Computed properties of Si2GeGa (Cm)

This crystal was modelled from Si2GeSn (Cm; itself made from Sn by substitution) by replacing Sn by Ga.

How was it computed?
The geometry is from r2SCAN (our DFT code, 500 eV cutoff) under symmetry constraints. Values from the hybrid HSE06 (our DFT code) follow a separate relaxation.

Computing times, on virtual CPUs of a shared AMD EPYC server
Method | k-points | One run
r2SCAN (our DFT code) | 10×10×7 | 59 s on 1 CPU
LAK (VASP) | 10×10×7 | not given
rMS-RPBEl (VASP) | 10×10×7 | not given
HSE06 (our DFT code) | 8×8×6 | 82 s on 2 CPUs
One run is the wall time to compute the 4-atom cell from scratch, at fixed geometry with those k-points, plus any analysis of its bands, orbitals and charges, which differs between methods.

An atom moved by 0.8 Å as the cell relaxed, so its bonds may not be those that it was built with. The cell's proportions changed by 33% as it relaxed. The plasma energy is the unscreened one, from the bands' slopes on the Fermi surface, which was sampled on a fine grid of its own, and not on the k-mesh. It is not the plasmon's energy, which is shifted by transitions between bands. Among metals that have been measured, Drude fits to optical data mostly come within 10% of such values for simple and noble metals. They are up to about 40% lower for transition metals and their compounds, and lower still for strongly correlated ones. The mean over directions is a root mean square. The resistivity is only the part that phonons cause in a perfect, ordered crystal, by the Boltzmann equation with harmonic phonons and no thermal expansion. In tests, half of 74 compounds measured 1.1 to 2 times r2SCAN's value, or 1.2 to 2.1 times PBEsol's, in part from their defects. A quarter measured more, carbides often several times as much, and a few about a third less than was computed. The mean over directions is the inverse of the mean conductivity, and is near a polycrystal's value. HSE06 tends to make a metal's bands too wide and its moments too large, so a GGA is often nearer to measurement.

Where are the atoms?
The crystal is monoclinic (Cm). Its primitive cell in extended XYZ format, in Å:
4
Lattice="3.2735 -2.2979 -0.4352 3.2735 2.2979 -0.4352 -3.7866 0 5.6605" pbc="T T T"
Si 1.308 0 2.83
Si 6.143 0 -0.693
Ge 2.035 0 0.421
Ga -1.125 0 2.777

What does the calculation predict?
Formation energy (eV/atom): r2SCAN gives 0.279, HSE06 gives 0.280
Volume per atom (Å³): r2SCAN gives 19.40, HSE06 gives 19.15
Resistivity from phonons at 300 K (mean over directions), in μΩ cm: r2SCAN gives 29.8
Drude plasma energy (mean over directions), in eV: r2SCAN gives 5.19

It has no band gap in r2SCAN, and the states at the Fermi level are mainly Si p, Ga p and Ge p. It has none in HSE06 either.

What is known of its stability?
At 0 K, r2SCAN finds no imaginary vibration in a supercell of 128 atoms. In r2SCAN it is unstable against its elements.